Relaxed structures: B5N4P

In B5N4P, one N atom in 20 (site 2 of 2) was replaced by C, O or Si. All runs used one cell of 50 atoms, in which the atoms and the lattice relaxed.

C substituting for N (site 2 of 2) in B5N4P (Imm2), 1 in 20, relaxed in r2SCAN:
50
Lattice="-5.3195 -0.0006 3.8422 2.6601 -0.0013 7.6849 3.9898 6.8015 1.9202" pbc="T T T"
P -0.006 0.004 0.958
B 1.336 2.746 1.874
N -1.33 1.46 2.885
N 1.327 1.486 2.882
N 1.352 4.007 2.851
B -2.654 1.587 3.775
B -0.001 1.586 3.775
B -0.015 4.058 3.787
B 2.656 4.056 3.789
B 2.656 6.795 4.147
P -2.657 0.001 4.805
N -2.665 2.784 4.787
N 0.009 2.784 4.79
N 2.656 2.797 4.769
N 0.011 5.328 4.819
N 2.657 5.313 4.799
B -1.33 2.74 5.714
B 1.322 2.741 5.719
B -1.33 5.218 5.693
B 1.327 5.218 5.699
B 3.99 5.209 5.69
N -1.33 1.481 6.723
N 1.332 1.483 6.724
N -1.329 4.006 6.689
N 1.325 4.005 6.694
N 3.97 4.005 6.686
P 4.001 6.799 6.716
B -2.663 1.586 7.623
B -0.005 1.585 7.616
B 2.665 1.589 7.615
B -0.005 4.056 7.639
B 2.665 4.056 7.635
B -0.006 6.798 7.979
B 2.669 6.798 7.978
B 5.325 6.795 7.988
N -0.012 2.787 8.599
N 2.672 2.788 8.6
N -0.014 5.323 8.624
N 2.674 5.325 8.624
N 5.313 5.327 8.66
B 1.332 5.214 9.525
B 3.991 5.215 9.537
B -1.329 2.749 9.557
B 1.333 2.76 9.569
C 1.332 4.014 10.545
N -1.328 1.484 10.562
P 1.331 6.796 10.551
P 3.982 6.798 10.567
B 0.02 4.057 11.472
B 2.656 6.799 11.832

C substituting for N (site 2 of 2) in B5N4P (Imm2), 1 in 20, relaxed in PBEsol:
50
Lattice="-5.2992 -0.0005 3.8322 2.65 -0.0008 7.6647 3.9746 6.7899 1.9156" pbc="T T T"
P -0.007 0.003 0.951
B 1.329 2.74 1.869
N 1.346 3.998 2.847
N -1.325 1.461 2.876
N 1.322 1.485 2.875
B -2.645 1.592 3.761
B -0.002 1.59 3.762
B -0.01 4.053 3.778
B 2.648 4.05 3.778
B 2.645 6.782 4.149
P -2.648 0.002 4.789
N -2.656 2.782 4.776
N 0.01 2.782 4.779
N 2.647 2.794 4.759
N 0.012 5.317 4.807
N 2.647 5.302 4.787
B -1.325 2.735 5.697
B 1.319 2.735 5.703
B -1.325 5.203 5.674
B 1.324 5.204 5.683
B 3.976 5.195 5.673
N -1.325 1.481 6.705
N 1.328 1.482 6.706
N -1.323 3.997 6.674
N 1.32 3.997 6.679
N 3.956 3.997 6.672
P 3.986 6.788 6.696
B -2.652 1.589 7.599
B -0.005 1.587 7.592
B 2.654 1.591 7.591
B -0.004 4.05 7.617
B 2.654 4.05 7.613
B -0.007 6.788 7.97
B 2.659 6.788 7.968
B 5.307 6.784 7.979
N -0.011 2.784 8.579
N 2.661 2.784 8.58
N -0.013 5.313 8.601
N 2.663 5.314 8.601
N 5.291 5.316 8.637
B -1.323 2.743 9.53
B 1.328 2.753 9.54
B 1.327 5.201 9.492
B 3.973 5.2 9.51
N -1.323 1.483 10.534
C 1.327 4.007 10.519
P 1.328 6.783 10.52
P 3.967 6.787 10.536
B 0.014 4.052 11.442
B 2.646 6.788 11.814

O substituting for N (site 2 of 2) in B5N4P (Imm2), 1 in 20, relaxed in r2SCAN:
50
Lattice="-5.3995 -0.0009 3.7677 2.743 0.0051 7.5964 4.0748 6.8235 1.9176" pbc="T T T"
P 0.004 0 0.949
B 1.359 2.753 1.878
B -1.343 0.013 2.147
N -1.347 1.535 2.827
N 1.367 1.504 2.845
N 1.401 4.023 2.847
B -2.689 1.592 3.707
B 0.011 1.6 3.715
B 2.771 4.069 3.78
B 0.331 4.084 3.954
P -2.676 0.011 4.74
P 0.017 0.011 4.749
N -2.695 2.816 4.688
N 0.049 2.809 4.724
N 2.744 2.793 4.73
N 0.051 5.327 4.762
N 2.746 5.324 4.756
B -1.321 2.757 5.644
B -1.323 5.237 5.611
B 1.413 5.238 5.647
B 4.087 5.251 5.638
B 1.408 2.743 5.678
B -4.043 0.003 5.916
B -1.334 0.008 5.948
B 1.375 0.006 5.949
N -1.323 1.505 6.62
N 1.389 1.498 6.642
N -1.311 4.021 6.599
N 1.391 4.02 6.625
N 4.067 4.025 6.632
B -2.664 1.575 7.502
B 0.026 1.582 7.503
B 2.74 1.585 7.532
B 0.038 4.074 7.538
B 2.729 4.072 7.57
P 0.042 0.007 8.543
N 0.027 2.795 8.485
N 2.727 2.813 8.529
N 0.03 5.33 8.514
N 5.453 5.317 8.542
N 2.732 5.311 8.56
B -1.318 2.743 9.434
B 1.355 2.724 9.398
B 4.101 5.238 9.441
B 1.355 5.257 9.382
B -1.312 0.005 9.734
O 1.229 4.008 10.285
N -1.308 1.505 10.42
P 1.406 6.807 10.453
B -0.05 4.076 11.353

O substituting for N (site 2 of 2) in B5N4P (Imm2), 1 in 20, relaxed in PBEsol:
50
Lattice="-5.3761 -0.0005 3.7608 2.7241 0.0049 7.5724 4.0531 6.8152 1.9091" pbc="T T T"
P 0.003 0 0.946
B 1.351 2.75 1.865
B -1.339 0.011 2.16
N -1.341 1.53 2.821
N 1.358 1.501 2.837
N 1.39 4.016 2.833
B -2.679 1.593 3.695
B 0.007 1.601 3.702
B 2.749 4.065 3.762
B 0.295 4.081 3.919
P -2.667 0.01 4.725
P 0.013 0.01 4.733
N -2.683 2.812 4.68
N 0.041 2.806 4.71
N 2.725 2.793 4.714
N 0.042 5.323 4.746
N 2.726 5.318 4.739
B -1.321 2.751 5.624
B -1.323 5.228 5.594
B 1.398 5.227 5.624
B 4.063 5.238 5.615
B 1.393 2.741 5.653
B -4.026 0.004 5.921
B -1.332 0.004 5.949
B 1.365 0.007 5.948
N -1.322 1.503 6.602
N 1.377 1.497 6.621
N -1.311 4.015 6.582
N 1.378 4.014 6.604
N 4.045 4.018 6.609
B -2.66 1.58 7.478
B 0.021 1.586 7.478
B 2.72 1.588 7.504
B 0.03 4.07 7.513
B 2.711 4.068 7.54
P 0.035 0.007 8.515
N 0.022 2.795 8.465
N 2.71 2.81 8.502
N 0.025 5.322 8.491
N 2.715 5.305 8.532
N 5.422 5.312 8.516
B -1.318 2.741 9.404
B 1.348 2.714 9.365
B 1.348 5.25 9.353
B 4.075 5.227 9.405
B -1.312 0.005 9.724
O 1.242 4.003 10.273
N -1.309 1.503 10.391
P 1.391 6.804 10.419
B -0.056 4.073 11.322

Si substituting for N (site 2 of 2) in B5N4P (Imm2), 1 in 20, relaxed in r2SCAN:
50
Lattice="-5.3912 0.0001 3.8934 2.6967 0.0006 7.7882 4.0441 6.8513 1.9479" pbc="T T T"
P -0.019 0.007 0.961
B 1.36 2.74 1.931
N -1.348 1.419 2.912
N 1.341 1.498 2.931
N 1.431 4.037 2.92
B -2.699 1.592 3.82
B 0.017 1.593 3.826
B 2.723 4.086 3.849
B 0.177 4.1 3.983
B 2.691 6.808 4.201
P 0.028 0.002 4.845
N 2.705 2.826 4.837
P -2.681 0.018 4.877
N -2.743 2.783 4.891
N 0.053 2.783 4.898
N 2.701 5.347 4.872
N 0.058 5.392 4.949
B 1.347 2.741 5.821
B -1.344 2.758 5.814
B -1.341 5.258 5.793
B 1.367 5.274 5.815
B 4.033 5.255 5.763
B -4.068 0.018 6.102
B -1.315 0.025 6.104
N -1.348 1.49 6.808
N 1.357 1.478 6.808
N -1.332 4.034 6.779
N 1.337 4.033 6.794
N 3.961 4.033 6.782
B -2.696 1.616 7.746
B -0.025 1.579 7.699
B 2.711 1.582 7.692
B -0.007 4.084 7.725
B 2.675 4.082 7.721
B 5.393 6.836 8.091
P -2.694 0.015 8.734
N -0.03 2.777 8.671
N 2.715 2.773 8.676
N -0.049 5.398 8.68
N 2.733 5.407 8.688
N 5.342 5.394 8.836
B 1.344 5.461 9.463
B 1.35 2.615 9.557
B -1.359 2.76 9.683
B 4.034 5.275 9.702
N -1.345 1.485 10.691
Si 1.35 4.088 10.698
P 4.021 6.848 10.725
B -0.174 4.1 11.765
B 2.695 6.843 11.995

Si substituting for N (site 2 of 2) in B5N4P (Imm2), 1 in 20, relaxed in PBEsol:
50
Lattice="-5.3668 0.0005 3.8835 2.6845 0.0013 7.7686 4.0258 6.837 1.9436" pbc="T T T"
P -0.02 0.008 0.954
B 1.348 2.734 1.924
N -1.341 1.424 2.904
N 1.336 1.496 2.925
N 1.423 4.026 2.914
B -2.685 1.599 3.806
B 0.013 1.6 3.811
B 2.714 4.078 3.838
B 0.186 4.094 3.978
B 2.679 6.792 4.204
P 0.03 0.004 4.827
N 2.693 2.821 4.828
P -2.666 0.02 4.861
N -2.729 2.781 4.879
N 0.051 2.78 4.886
N 2.689 5.333 4.861
N 0.058 5.38 4.938
B 4.019 5.238 5.745
B 1.345 2.735 5.804
B -1.34 2.752 5.794
B -1.336 5.243 5.773
B 1.365 5.258 5.8
B -4.05 0.021 6.099
B -1.306 0.026 6.1
N -1.343 1.488 6.791
N 1.351 1.476 6.792
N -1.327 4.024 6.764
N 1.331 4.022 6.779
N 3.946 4.023 6.768
B -2.684 1.617 7.721
B -0.023 1.579 7.675
B 2.699 1.584 7.668
B -0.007 4.076 7.704
B 2.662 4.074 7.702
B 5.369 6.822 8.085
P -2.682 0.012 8.71
N -0.029 2.773 8.652
N 2.704 2.77 8.659
N -0.051 5.384 8.655
N 2.724 5.393 8.664
N 5.317 5.382 8.816
B 1.337 5.452 9.423
B 1.343 2.603 9.528
B -1.349 2.754 9.657
B 4.009 5.258 9.677
N -1.338 1.484 10.665
Si 1.344 4.083 10.673
P 4.001 6.834 10.697
B -0.185 4.096 11.739
B 2.681 6.829 11.98
